Relaxed structures: YSe

Hydrostatic pressure was applied to YSe. The atoms and the lattice relaxed at each pressure.

YSe (Fm-3m), at 0.5 GPa, relaxed in PBEsol (VASP):
{"group": "Fm-3m", "cell": {"a": 5.681}, "sites": [["Se", "4a", 0, 0, 0], ["Y", "4b", 0, 0, 0.5]]}

YSe (Fm-3m), at 0.5 GPa, relaxed in PBE (ABINIT):
{"group": "Fm-3m", "cell": {"a": 5.758}, "sites": [["Se", "4a", 0, 0, 0], ["Y", "4b", 0, 0, 0.5]]}

YSe (Fm-3m), at 0.5 GPa, relaxed in SCAN (GPAW):
{"group": "Fm-3m", "cell": {"a": 5.74}, "sites": [["Se", "4a", 0, 0, 0], ["Y", "4b", 0, 0, 0.5]]}

YSe (Fm-3m), at 1 GPa, relaxed in PBEsol (VASP):
{"group": "Fm-3m", "cell": {"a": 5.671}, "sites": [["Se", "4a", 0, 0, 0], ["Y", "4b", 0, 0, 0.5]]}

YSe (Fm-3m), at 1 GPa, relaxed in PBE (ABINIT):
{"group": "Fm-3m", "cell": {"a": 5.746}, "sites": [["Se", "4a", 0, 0, 0], ["Y", "4b", 0, 0, 0.5]]}

YSe (Fm-3m), at 1 GPa, relaxed in SCAN (GPAW):
{"group": "Fm-3m", "cell": {"a": 5.729}, "sites": [["Se", "4a", 0, 0, 0], ["Y", "4b", 0, 0, 0.5]]}

YSe (Fm-3m), at 1.5 GPa, relaxed in PBEsol (VASP):
{"group": "Fm-3m", "cell": {"a": 5.66}, "sites": [["Se", "4a", 0, 0, 0], ["Y", "4b", 0, 0, 0.5]]}

YSe (Fm-3m), at 1.5 GPa, relaxed in PBE (ABINIT):
{"group": "Fm-3m", "cell": {"a": 5.735}, "sites": [["Se", "4a", 0, 0, 0], ["Y", "4b", 0, 0, 0.5]]}

YSe (Fm-3m), at 1.5 GPa, relaxed in SCAN (GPAW):
{"group": "Fm-3m", "cell": {"a": 5.718}, "sites": [["Se", "4a", 0, 0, 0], ["Y", "4b", 0, 0, 0.5]]}
